Computed properties of Rb3LaCl6 (C2/m)

The starting structure is a calculated one from the Alexandria database (agm002262180).

Method
Structure relaxed by HSE06 in our DFT code. Also run on that structure: r2SCAN+D3(BJ)-ATM+SOC (our DFT code). Relaxed separately: r2SCAN (our DFT code) and the machine-learned potential PET-OMAD-S.

Computing times, on virtual CPUs of a shared AMD EPYC server
Method | k-points | One run
HSE06 (our DFT code) | 4×4×4 | 65 s on 4 CPUs
HSE06 (VASP) | 2×2×2 | not given
r2SCAN (our DFT code) | 4×4×4 | 66 s on 1 CPU
r2SCAN+D3(BJ)-ATM+SOC (our DFT code) | 4×4×4 | 60 s on 2 CPUs
TM (VASP) | 4×4×4 | not given
PET-OMAD-S | n/a | under 1 s on 1 CPU
One run is the wall time to compute the 10-atom cell from scratch, at fixed geometry with those k-points, plus any analysis of its bands, orbitals and charges, which differs between methods. Semilocal runs correct the energies, forces and stresses of HSE06 (VASP) for a coarse k-mesh, and a single run's time leaves them out.

Structure
The crystal is monoclinic (C2/m). Its primitive cell in fractional coordinates:
a, b, c = 8.049, 8.049, 8.117 Å; α, β, γ = 61.32°, 61.32°, 61.08°
Cl 0.1874 0.6624 0.3489
Cl 0.8126 0.3376 0.6511
Cl 0.2787 0.2787 0.8519
Cl 0.7213 0.7213 0.1481
Cl 0.3376 0.8126 0.6511
Cl 0.6624 0.1874 0.3489
Rb 0 0 0
Rb 0.2476 0.2476 0.2851
Rb 0.7524 0.7524 0.7149
La 0.5 0.5 0.5

La has 6 Cl at 2.79 Å.

Properties
Property | Method and value
Band gap (eV) | HSE06 gives 6.31, r2SCAN gives 5.35, r2SCAN+D3(BJ)-ATM+SOC gives 5.26
Formation energy (eV/atom) | HSE06 gives −2.317, r2SCAN gives −2.454, PET-OMAD-S gives −2.022
Volume per atom (Å³) | HSE06 gives 38.23, r2SCAN gives 37.35, PET-OMAD-S gives 36.16
Bulk modulus (GPa) | PET-OMAD-S gives 15
Highest TO phonon at Γ (cm⁻¹) | PET-OMAD-S gives 225

In HSE06 the gap is indirect; the valence edge is mainly Cl p; the conduction edge is mainly Cl s and Rb s.

Stability
At 0 K, PBEsol in our DFT code finds it unstable, with imaginary vibration at the zone centre (down to 25i cm⁻¹).